Relaxed structures: VCr2Mn3

In VCr2Mn3, a fraction x of the Cr atoms was replaced by Mo. Every composition used one cell of 12 atoms with 4 of these sites, and the atoms and the lattice relaxed.

V2Cr3MoMn6 (I4mm), relaxed in PBEsol (VASP):
{"group": "I4mm", "cell": {"a": 3.981, "c": 17.186}, "sites": [["Cr", "2a", 0, 0, 0.3342], ["Cr", "2a", 0, 0, 0.6648], ["Cr", "2a", 0, 0, 0.8322], ["Mn", "4b", 0, 0.5, 0.0798], ["Mn", "4b", 0, 0.5, 0.2581], ["Mn", "4b", 0, 0.5, 0.4161], ["Mo", "2a", 0, 0, 0.1664], ["V", "2a", 0, 0, 0.4979], ["V", "2a", 0, 0, 0.9965]]}

VCrMoMn3 (I4/mmm), spin-polarized, relaxed in PBEsol (VASP):
{"group": "I4/mmm", "cell": {"a": 4.033, "c": 17.294}, "sites": [["Cr", "4e", 0, 0, 0.3362], ["Mn", "4d", 0, 0.5, 0.25], ["Mn", "8g", 0, 0.5, 0.0809], ["Mo", "4e", 0, 0, 0.1664], ["V", "2a", 0, 0, 0], ["V", "2b", 0, 0, 0.5]]}

V2CrMo3Mn6 (I4mm), relaxed in PBEsol (VASP):
{"group": "I4mm", "cell": {"a": 4.025, "c": 17.87}, "sites": [["Cr", "2a", 0, 0, 0.8347], ["Mn", "4b", 0, 0.5, 0.0734], ["Mn", "4b", 0, 0.5, 0.2601], ["Mn", "4b", 0, 0.5, 0.4186], ["Mo", "2a", 0, 0, 0.1641], ["Mo", "2a", 0, 0, 0.3366], ["Mo", "2a", 0, 0, 0.6648], ["V", "2a", 0, 0, 0.4985], ["V", "2a", 0, 0, 0.9972]]}

VMo2Mn3 (P4/mmm), spin-polarized, relaxed in r2SCAN (VASP) (doubtful):
{"group": "P4/mmm", "cell": {"a": 3.016, "c": 9.224}, "sites": [["Mn", "1d", 0.5, 0.5, 0.5], ["Mn", "2h", 0.5, 0.5, 0.1612], ["Mo", "2g", 0, 0, 0.3313], ["V", "1a", 0, 0, 0]]}

VMo2Mn3 (P4/mmm), spin-polarized, relaxed in PBEsol (VASP):
{"group": "P4/mmm", "cell": {"a": 2.886, "c": 8.947}, "sites": [["Mn", "1d", 0.5, 0.5, 0.5], ["Mn", "2h", 0.5, 0.5, 0.1538], ["Mo", "2g", 0, 0, 0.3271], ["V", "1a", 0, 0, 0]]}
